Computed properties of RhGa4Al (I4/mcm)

This crystal was derived from IrGa4Al (I4/mcm) by replacing Ir by Rh.

Structure relaxed by r2SCAN in our DFT code. Relaxed separately: the hybrid HSE06 (our DFT code), the machine-learned potential PET-OMat-S and OFR2 (VASP).

Computing times, on virtual CPUs of a shared AMD EPYC server
Method | k-points | One run
r2SCAN (our DFT code) | 7×7×7 | 79 s on 1 CPU
SCAN (VASP) | 7×7×7 | not given
OFR2 (VASP) | 7×7×7 | not given
HSE06 (our DFT code) | 7×7×7 | 74 s on 12 CPUs
PET-OMat-S | n/a | under 1 s on 1 CPU
One run is the wall time to compute the 12-atom cell from scratch, at fixed geometry with those k-points, plus any analysis of its bands, orbitals and charges, which differs between methods.

HSE06 tends to make a metal's bands too wide and its moments too large, so a GGA is often nearer to measurement. OFR2 is an orbital-free form of r2SCAN, made for metals, which takes the density's Laplacian in place of the kinetic energy density. The density of states is a broadened average over interpolated bands, and can be 20% or more from the value at the Fermi level itself.

The crystal is tetragonal (I4/mcm). Its primitive cell in extended XYZ format, in Å:
12
Lattice="-3.1947 -3.1947 4.8294 3.1947 3.1947 4.8294 -3.1947 3.1947 -4.8294" pbc="T T T"
Al 0 0 0
Al 0 0 4.829
Ga -4.152 0.957 1.363
Ga 0.957 2.238 3.467
Ga -0.957 2.238 1.363
Ga -2.238 0.957 3.467
Ga 0.957 2.238 6.192
Ga -4.152 0.957 -1.363
Ga -2.238 0.957 6.192
Ga -0.957 2.238 -1.363
Rh 0 0 2.415
Rh 0 0 7.244

Property | r2SCAN | HSE06 | PET-OMat-S | OFR2
Formation energy (eV/atom) | −0.366 | −0.453 | −0.364 | −0.350
Volume per atom (Å³) | 16.43 | 16.54 | 17.00 | 16.09
Bulk modulus (GPa) | 103 | 101 | 89 | n/a
Density of states within 0.4 eV of E_F (states/eV per atom) | 0.34 | 0.30 | n/a | 0.36
Shear modulus (GPa) | 30 | 32 | 46 | n/a
Debye temperature from elasticity (K) | 276 | 286 | 339 | n/a

It has no band gap in r2SCAN. It has none in HSE06 either.

At 0 K, PBEsol in our DFT code finds no imaginary vibration at the zone centre.